Crystal record: Pt2NiCu2Al7 (Cm)

The starting structure is that of PtAl2 (Fm-3m), with 1/8 of the Al replaced by Ni and 1/2 of the Pt replaced by Cu in one ordered arrangement.

How was it computed?
Our DFT code relaxed the cell in PBEsol, with our DFT code's soft PAW datasets, plane waves to 420 eV, Gaussian smearing of 0.1 eV. A copy was also relaxed with the machine-learned potential PET-OMat-S and r2SCAN (our DFT code).

Computing times, on virtual CPUs of a shared AMD EPYC server
Method | k-points | One run
PBEsol (our DFT code) | 9×9×2 | 1.7 min on 1 CPU
r2SCAN (our DFT code) | 9×9×2 | 80 s on 1 CPU
rMS-RPBEl (VASP) | 9×9×2 | not given
HSE06 (our DFT code) | 9×9×2 | 1.8 min on 6 CPUs
HSE12s (our DFT code) | 9×9×2 | 2.1 min on 6 CPUs
PET-OMat-S | n/a | under 1 s on 1 CPU
One run is the wall time to compute the 12-atom cell from scratch, at fixed geometry with those k-points, plus any analysis of its bands, orbitals and charges, which differs between methods.

The relaxed crystal lies within 0.1 Å of the higher symmetry R3m. In a test of crystals so near a higher symmetry, about one in twenty had stopped over 1 meV per atom short of its minimum. The properties listed below are for a state with no moment on Ni. The density of states is a broadened average over interpolated bands, and can be 20% or more from the value at the Fermi level itself. The k-mesh alone can make changes of about 3% in the density of states, so its trend here is hardly resolved.

Where are the atoms?
The crystal is monoclinic, Cm (No. 8), with a = 6.996 Å, b = 4.045 Å, c = 13.720 Å, β = 99.9°. Its sites are Al 2a (0.690, 0, 0.0688), 2a (0.062, 0, 0.1875), 2a (0.444, 0, 0.3324), 2a (0.182, 0, 0.5465), 2a (0.561, 0, 0.6843), 2a (0.935, 0, 0.8055), 2a (0.309, 0, 0.9266); Ni 2a (0.816, 0, 0.4479); Cu 2a (0.502, 0, 0.5062), 2a (0.247, 0, 0.7411); Pt 2a (0.999, 0, 0.9966), 2a (0.752, 0, 0.2565).

What does the calculation predict?
Formation energy (eV/atom): PBEsol gives −0.452, PET-OMat-S gives −0.469, r2SCAN gives −0.502
Bulk modulus (GPa): PBEsol gives 123, r2SCAN gives 125
Density of states within 0.4 eV of E_F (states/eV per atom): PBEsol gives 0.42, r2SCAN gives 0.40
Shear modulus (GPa): PBEsol gives 30, r2SCAN gives 32

The force field EAM has no result, as its cell changes shape by over a third as it relaxes.

What is known of its stability?
At 0 K, PBEsol finds no imaginary vibration at the zone centre, though PET-OMat-S finds almost no stiffness against one strain.